Relaxed structures: RuI3

Shear strain was applied to RuI3 between [0001] and [1-100]. The strain is the decrease of the right angle between them, in hundredths of a radian. Only the atoms relaxed in the strained cells.

RuI3 (P63/mcm), relaxed in r2SCAN+D3(BJ) (VASP):
{"group": "P6_3/mcm", "cell": {"a": 6.993, "c": 6.156}, "sites": [["I", "6g", 0, 0.3148, 0.25], ["Ru", "2b", 0, 0, 0]]}

RuI3 (P63/mcm), relaxed in rev-vdW-DF2 (VASP):
{"group": "P6_3/mcm", "cell": {"a": 6.924, "c": 6.141}, "sites": [["I", "6g", 0, 0.3193, 0.25], ["Ru", "2b", 0, 0, 0]]}

RuI3 (P63/mcm), relaxed in LDA (SIESTA):
{"group": "P6_3/mcm", "cell": {"a": 6.728, "c": 6.1}, "sites": [["I", "6g", 0, 0.3261, 0.25], ["Ru", "2b", 0, 0, 0]]}

RuI3 (P63/mcm), +1.5% shear strain between [0001] and [1-100], relaxed in r2SCAN+D3(BJ) (VASP):
{"group": "C2/c", "cell": {"a": 12.114, "b": 6.994, "c": 6.156, "beta": 90.86}, "sites": [["I", "4e", 0, 0.3148, 0.25], ["I", "8f", 0.1574, 0.1573, 0.7543], ["Ru", "4a", 0, 0, 0]]}

RuI3 (P63/mcm), +1.5% shear strain between [0001] and [1-100], relaxed in rev-vdW-DF2 (VASP):
{"group": "C2/c", "cell": {"a": 11.992, "b": 6.924, "c": 6.141, "beta": 90.86}, "sites": [["I", "4e", 0, 0.3193, 0.25], ["I", "8f", 0.1597, 0.1596, 0.7544], ["Ru", "4a", 0, 0, 0]]}

RuI3 (P63/mcm), +1.5% shear strain between [0001] and [1-100], relaxed in LDA (SIESTA):
{"group": "C2/c", "cell": {"a": 11.656, "b": 6.729, "c": 6.101, "beta": 90.86}, "sites": [["I", "4e", 0, 0.326, 0.25], ["I", "8f", 0.163, 0.1629, 0.7544], ["Ru", "4a", 0, 0, 0]]}

RuI3 (P63/mcm), +3% shear strain between [0001] and [1-100], relaxed in r2SCAN+D3(BJ) (VASP):
{"group": "C2/c", "cell": {"a": 12.115, "b": 6.994, "c": 6.157, "beta": 91.72}, "sites": [["I", "4e", 0, 0.3148, 0.25], ["I", "8f", 0.1574, 0.1572, 0.7587], ["Ru", "4a", 0, 0, 0]]}

RuI3 (P63/mcm), +3% shear strain between [0001] and [1-100], relaxed in rev-vdW-DF2 (VASP):
{"group": "C2/c", "cell": {"a": 11.993, "b": 6.924, "c": 6.142, "beta": 91.72}, "sites": [["I", "4e", 0, 0.3193, 0.25], ["I", "8f", 0.1597, 0.1595, 0.7587], ["Ru", "4a", 0, 0, 0]]}

RuI3 (P63/mcm), +3% shear strain between [0001] and [1-100], relaxed in LDA (SIESTA):
{"group": "C2/c", "cell": {"a": 11.657, "b": 6.729, "c": 6.102, "beta": 91.72}, "sites": [["I", "4e", 0, 0.326, 0.25], ["I", "8f", 0.163, 0.1628, 0.7587], ["Ru", "4a", 0, 0, 0]]}

RuI3 (P63/mcm), +4.5% shear strain between [0001] and [1-100], relaxed in r2SCAN+D3(BJ) (VASP):
{"group": "C2/c", "cell": {"a": 12.117, "b": 6.994, "c": 6.157, "beta": 92.58}, "sites": [["I", "4e", 0, 0.3149, 0.25], ["I", "8f", 0.1575, 0.157, 0.763], ["Ru", "4a", 0, 0, 0]]}

RuI3 (P63/mcm), +4.5% shear strain between [0001] and [1-100], relaxed in rev-vdW-DF2 (VASP):
{"group": "C2/c", "cell": {"a": 11.995, "b": 6.924, "c": 6.142, "beta": 92.58}, "sites": [["I", "4e", 0, 0.3194, 0.25], ["I", "8f", 0.1597, 0.1593, 0.763], ["Ru", "4a", 0, 0, 0]]}

RuI3 (P63/mcm), +4.5% shear strain between [0001] and [1-100], relaxed in LDA (SIESTA):
{"group": "C2/c", "cell": {"a": 11.659, "b": 6.729, "c": 6.103, "beta": 92.58}, "sites": [["I", "4e", 0, 0.3261, 0.25], ["I", "8f", 0.1631, 0.1625, 0.7629], ["Ru", "4a", 0, 0, 0]]}
